Relaxed structures: IrPtO4

A uniaxial stress strained IrPtO4 along [100]. Positive strain is tensile. Indices refer to the conventional cell of the ordered crystal (Cmmm). On the tetragonal axes of the simpler crystal in which Ir and Pt aren't told apart, [100] is of the type <110>. The atoms and the rest of the lattice relaxed, so that the only stress is the imposed one.

IrPtO4 (Cmmm), -2% uniaxial strain along [100], relaxed in PBE (VASP):
{"group": "Cmmm", "cell": {"a": 6.306, "b": 6.47, "c": 3.236}, "sites": [["Ir", "2c", 0, 0.5, 0.5], ["O", "4g", 0.1875, 0.5, 0], ["O", "4j", 0, 0.1933, 0.5], ["Pt", "2a", 0, 0, 0]]}

IrPtO4 (Cmmm), -1% uniaxial strain along [100], relaxed in PBE (VASP):
{"group": "Cmmm", "cell": {"a": 6.37, "b": 6.47, "c": 3.224}, "sites": [["Ir", "2c", 0, 0.5, 0.5], ["O", "4g", 0.1882, 0.5, 0], ["O", "4j", 0, 0.1936, 0.5], ["Pt", "2a", 0, 0, 0]]}

IrPtO4 (Cmmm), +1% uniaxial strain along [100], relaxed in PBE (VASP):
{"group": "Cmmm", "cell": {"a": 6.47, "b": 6.499, "c": 3.201}, "sites": [["Ir", "2c", 0, 0.5, 0.5], ["O", "4h", 0.1944, 0, 0.5], ["O", "4i", 0, 0.3106, 0], ["Pt", "2a", 0, 0, 0]]}

IrPtO4 (Cmmm), +2% uniaxial strain along [100], relaxed in PBE (VASP):
{"group": "Cmmm", "cell": {"a": 6.47, "b": 6.563, "c": 3.19}, "sites": [["Ir", "2c", 0, 0.5, 0.5], ["O", "4h", 0.1947, 0, 0.5], ["O", "4i", 0, 0.3101, 0], ["Pt", "2a", 0, 0, 0]]}

IrPtO4 (Cmmm), +2% uniaxial strain along [100], other dimensions held, relaxed in PBE (VASP):
{"group": "Cmmm", "cell": {"a": 6.47, "b": 6.563, "c": 3.213}, "sites": [["Ir", "2c", 0, 0.5, 0.5], ["O", "4h", 0.1944, 0, 0.5], ["O", "4i", 0, 0.3107, 0], ["Pt", "2a", 0, 0, 0]]}
